Relaxed structures: Pb4SnS2Se3

Films of Pb4SnS2Se3 with (010) faces were cut to different thicknesses. Each has the bulk's composition, and bare surfaces. Indices refer to the conventional cell of the ordered crystal (Cm). On the hexagonal axes of the simpler crystal in which S and Se aren't told apart, (010) is of the type {11-20}. The in-plane lattice was held at the bulk's, and all atoms relaxed.

Pb4SnS2Se3 (started in Cm), relaxed in PBEsol (doubtful: it relaxed to a cell whose proportions differ from the given one's by over 8%):
{"group": "R3m", "cell": {"a": 4.235, "c": 51.873}, "sites": [["Pb", "3a", 0, 0, 0], ["Pb", "3a", 0, 0, 0.1996], ["Pb", "3a", 0, 0, 0.6024], ["Pb", "3a", 0, 0, 0.7969], ["S", "3a", 0, 0, 0.0979], ["S", "3a", 0, 0, 0.3012], ["Se", "3a", 0, 0, 0.4982], ["Se", "3a", 0, 0, 0.7017], ["Se", "3a", 0, 0, 0.901], ["Sn", "3a", 0, 0, 0.4012]]}

The (010) surface of Pb4SnS2Se3 (Cm), 4.2 Å film, relaxed in r2SCAN:
20
Lattice="17.6834 0.0003 0 -1.0398 7.3547 0 0 0 15.1175" pbc="T T F"
Pb 9.932 5.193 6.444
Sn 13.931 0.949 6.533
Pb 6.726 2.272 6.529
Pb 17.072 3.592 6.492
Pb 2.44 6.744 6.499
Se 15.075 5.735 6.737
Se 4.707 4.379 6.785
Se 7.959 7.308 6.8
S 1.565 1.364 7.026
S 12.132 2.916 7.049
S 1.045 5.041 8.091
S 11.612 6.593 8.069
Se 5.227 0.702 8.332
Se 8.478 3.631 8.318
Se 15.595 2.058 8.381
Pb 2.96 3.067 8.619
Sn 13.411 4.626 8.584
Pb 6.207 5.95 8.589
Pb 16.553 7.269 8.626
Pb 10.452 1.516 8.673

The (010) surface of Pb4SnS2Se3 (Cm), 4.2 Å film, relaxed in PBEsol:
20
Lattice="17.4606 -0.0008 0 -1.0272 7.2628 0 0 0 15.1175" pbc="T T F"
Pb 16.909 3.525 6.526
Pb 9.877 5.045 6.524
Pb 2.471 6.64 6.536
Sn 13.827 0.775 6.561
Pb 6.689 2.206 6.591
Se 4.585 4.392 6.709
Se 14.814 5.749 6.717
Se 7.804 7.256 6.719
S 11.925 2.915 6.947
S 1.485 1.438 6.978
S 0.971 5.07 8.14
S 11.412 6.546 8.171
Se 5.099 0.761 8.408
Se 15.327 2.117 8.401
Se 8.317 3.624 8.399
Pb 6.175 5.837 8.526
Pb 10.39 1.414 8.594
Pb 2.984 3.009 8.582
Sn 13.313 4.407 8.556
Pb 16.395 7.156 8.592

The (010) surface of Pb4SnS2Se3 (Cm), 4.2 Å film, relaxed in HSE06:
20
Lattice="17.723 0.0111 0 -1.0377 7.3382 0 0 0 15.1175" pbc="T T F"
Sn 13.966 0.947 6.547
Pb 6.743 2.269 6.544
Pb 17.111 3.599 6.507
Pb 9.96 5.192 6.462
Pb 2.448 6.73 6.516
Se 15.11 5.737 6.732
Se 4.72 4.372 6.778
Se 7.98 7.298 6.795
S 1.568 1.36 7.021
S 12.163 2.917 7.041
S 1.049 5.03 8.097
S 11.644 6.586 8.077
Se 5.239 0.703 8.34
Se 8.499 3.629 8.323
Se 15.629 2.067 8.386
Pb 2.967 3.061 8.601
Sn 13.447 4.616 8.571
Pb 6.224 5.938 8.573
Pb 16.592 7.268 8.611
Pb 10.478 1.523 8.656

The (010) surface of Pb4SnS2Se3 (Cm), 6.4 Å film, relaxed in r2SCAN:
30
Lattice="17.6834 0.0003 0 -1.0398 7.3547 0 0 0 17.2351" pbc="T T F"
Se 4.812 4.292 6.518
Se 8.028 7.205 6.478
Sn 13.768 0.952 6.619
Pb 6.602 2.363 6.571
Pb 17.06 3.822 6.577
Pb 9.914 5.372 6.601
Se 15.151 5.637 6.553
Pb 2.296 6.754 6.585
S 1.668 1.285 6.666
S 12.226 2.79 6.72
Se 5.158 0.689 8.618
Pb 10.441 1.456 8.618
Se 15.544 2.181 8.618
Pb 3.032 2.951 8.618
Se 8.408 3.677 8.618
Sn 13.569 4.404 8.618
S 0.993 5.14 8.618
Pb 6.267 5.89 8.618
S 11.558 6.683 8.618
Pb 16.599 7.344 8.618
S 12.226 2.79 10.515
Sn 13.768 0.952 10.616
S 1.668 1.285 10.569
Pb 9.914 5.372 10.634
Pb 2.296 6.754 10.65
Pb 6.602 2.363 10.664
Pb 17.06 3.822 10.658
Se 4.812 4.292 10.717
Se 15.151 5.637 10.682
Se 8.028 7.205 10.757

The (010) surface of Pb4SnS2Se3 (Cm), 6.4 Å film, relaxed in PBEsol:
30
Lattice="17.4606 -0.0008 0 -1.0272 7.2628 0 0 0 17.2351" pbc="T T F"
Se 4.741 4.254 6.537
Se 7.907 7.132 6.5
Pb 6.53 2.306 6.607
Pb 16.868 3.773 6.598
Pb 9.803 5.29 6.623
Se 14.932 5.586 6.581
Pb 2.267 6.649 6.601
Sn 13.622 0.908 6.65
S 1.631 1.293 6.677
S 12.074 2.77 6.74
Se 5.076 0.672 8.618
Pb 10.318 1.436 8.618
Se 15.359 2.164 8.618
Pb 2.994 2.923 8.618
Se 8.308 3.631 8.618
Sn 13.383 4.347 8.618
S 0.975 5.077 8.618
Pb 6.185 5.821 8.618
S 11.415 6.568 8.618
Pb 16.389 7.261 8.618
S 12.074 2.77 10.496
Sn 13.622 0.908 10.585
S 1.631 1.293 10.558
Pb 6.53 2.306 10.628
Pb 16.868 3.773 10.637
Pb 9.803 5.29 10.612
Pb 2.267 6.649 10.634
Se 4.741 4.254 10.698
Se 14.932 5.586 10.654
Se 7.907 7.132 10.735

The (010) surface of Pb4SnS2Se3 (Cm), 6.4 Å film, relaxed in HSE06:
30
Lattice="17.723 0.0111 0 -1.0377 7.3382 0 0 0 17.2351" pbc="T T F"
Se 4.832 4.288 6.518
Se 15.2 5.642 6.548
Se 8.049 7.198 6.481
Sn 13.796 0.953 6.636
Pb 6.613 2.368 6.576
Pb 17.089 3.829 6.586
Pb 9.918 5.366 6.607
Pb 2.306 6.747 6.596
S 1.685 1.285 6.671
S 12.26 2.785 6.717
Se 5.17 0.692 8.618
Pb 10.474 1.455 8.618
Se 15.578 2.183 8.618
Pb 3.051 2.939 8.618
Se 8.42 3.673 8.618
Sn 13.608 4.393 8.618
S 0.996 5.13 8.618
Pb 6.291 5.875 8.618
S 11.563 6.671 8.618
Pb 16.656 7.33 8.618
S 12.26 2.785 10.519
Sn 13.796 0.953 10.6
S 1.685 1.285 10.564
Pb 17.089 3.829 10.649
Pb 9.918 5.366 10.628
Pb 2.306 6.747 10.639
Pb 6.613 2.368 10.66
Se 4.832 4.288 10.717
Se 15.2 5.642 10.687
Se 8.049 7.198 10.754

The (010) surface of Pb4SnS2Se3 (Cm), 8.5 Å film, relaxed in r2SCAN:
40
Lattice="17.6834 0.0003 0 -1.0398 7.3547 0 0 0 19.3527" pbc="T T F"
Pb 9.884 5.214 6.282
Sn 13.875 0.963 6.354
Pb 6.682 2.286 6.396
Pb 17.119 3.721 6.37
Pb 2.383 6.744 6.435
Se 4.701 4.353 6.56
Se 15.074 5.756 6.573
Se 7.972 7.318 6.577
S 1.571 1.373 6.781
S 12.127 2.892 6.759
S 11.581 6.576 7.916
S 1.039 5.084 8.148
Se 15.6 2.141 8.18
Se 8.467 3.602 8.215
Se 5.234 0.695 8.26
Sn 13.43 4.538 8.361
Pb 6.25 5.884 8.413
Pb 10.515 1.433 8.488
Pb 3.01 3.007 8.458
Pb 16.564 7.323 8.479
Pb 6.77 2.207 10.939
Pb 17.084 3.646 10.874
Pb 9.995 5.111 10.865
Pb 2.49 6.684 10.894
Sn 13.95 0.861 10.992
Se 4.714 4.372 11.092
Se 7.947 7.279 11.137
S 1.559 1.407 11.204
Se 15.08 5.819 11.172
S 12.101 2.899 11.436
S 1.051 5.051 12.572
S 11.607 6.569 12.594
Se 5.221 0.676 12.793
Se 15.594 2.079 12.779
Se 8.492 3.64 12.776
Pb 2.903 3.066 12.917
Pb 17.639 0.044 12.982
Sn 13.355 4.641 12.999
Pb 6.162 5.963 12.957
Pb 10.404 1.537 13.071

The (010) surface of Pb4SnS2Se3 (Cm), 8.5 Å film, relaxed in PBEsol:
40
Lattice="17.4606 -0.0008 0 -1.0272 7.2628 0 0 0 19.3527" pbc="T T F"
Pb 6.623 2.228 6.501
Pb 16.926 3.672 6.509
Se 4.605 4.328 6.543
Pb 9.831 5.123 6.476
Pb 2.39 6.628 6.549
Sn 13.715 0.838 6.554
Se 14.844 5.734 6.621
Se 7.845 7.241 6.556
S 1.527 1.406 6.748
S 11.96 2.87 6.799
S 11.403 6.503 8.223
Se 15.376 2.148 8.342
S 1.005 5.06 8.304
Se 5.141 0.718 8.391
Se 8.312 3.577 8.351
Pb 6.18 5.808 8.409
Pb 10.375 1.404 8.513
Pb 2.992 2.951 8.467
Sn 13.313 4.406 8.455
Pb 16.405 7.239 8.497
Pb 9.861 5.035 10.839
Sn 13.826 0.774 10.898
Pb 6.694 2.177 10.943
Pb 16.918 3.607 10.855
Pb 2.478 6.583 10.886
S 1.519 1.429 11.049
Se 4.628 4.35 10.961
Se 14.862 5.779 11.011
Se 7.799 7.209 11.001
S 11.916 2.872 11.129
S 1.013 5.037 12.605
S 11.447 6.501 12.554
Se 15.357 2.103 12.731
Pb 17.439 0.04 12.844
Se 5.118 0.697 12.81
Pb 2.904 2.997 12.803
Se 8.358 3.61 12.797
Sn 13.201 4.469 12.799
Pb 10.345 1.492 12.876
Pb 6.109 5.86 12.852

The (010) surface of Pb4SnS2Se3 (Cm), 8.5 Å film, relaxed in HSE06:
40
Lattice="17.723 0.0111 0 -1.0377 7.3382 0 0 0 19.3527" pbc="T T F"
Pb 9.915 5.21 6.298
Sn 13.912 0.965 6.372
Pb 6.701 2.282 6.411
Pb 17.15 3.718 6.381
Pb 2.396 6.732 6.441
Se 4.717 4.35 6.538
Se 15.11 5.758 6.55
Se 7.987 7.302 6.548
S 12.158 2.893 6.747
S 1.579 1.374 6.762
S 11.609 6.574 7.924
S 1.042 5.074 8.133
Se 15.635 2.148 8.198
Se 8.484 3.604 8.22
Se 5.243 0.7 8.266
Sn 13.473 4.534 8.341
Pb 3.023 3.005 8.425
Pb 6.266 5.875 8.387
Pb 16.61 7.313 8.445
Pb 10.529 1.432 8.45
Pb 17.128 3.644 10.908
Pb 10.01 5.101 10.902
Pb 2.504 6.675 10.927
Sn 13.992 0.865 11.012
Pb 6.785 2.206 10.966
Se 4.724 4.369 11.087
Se 7.965 7.273 11.133
S 1.561 1.405 11.22
Se 15.116 5.817 11.154
S 12.127 2.905 11.428
S 1.06 5.043 12.591
S 11.64 6.562 12.606
Se 5.236 0.681 12.815
Se 15.629 2.089 12.803
Se 8.506 3.633 12.804
Pb 2.915 3.063 12.912
Pb 6.183 5.951 12.942
Pb 17.669 0.049 12.971
Sn 13.394 4.634 12.981
Pb 10.433 1.541 13.054
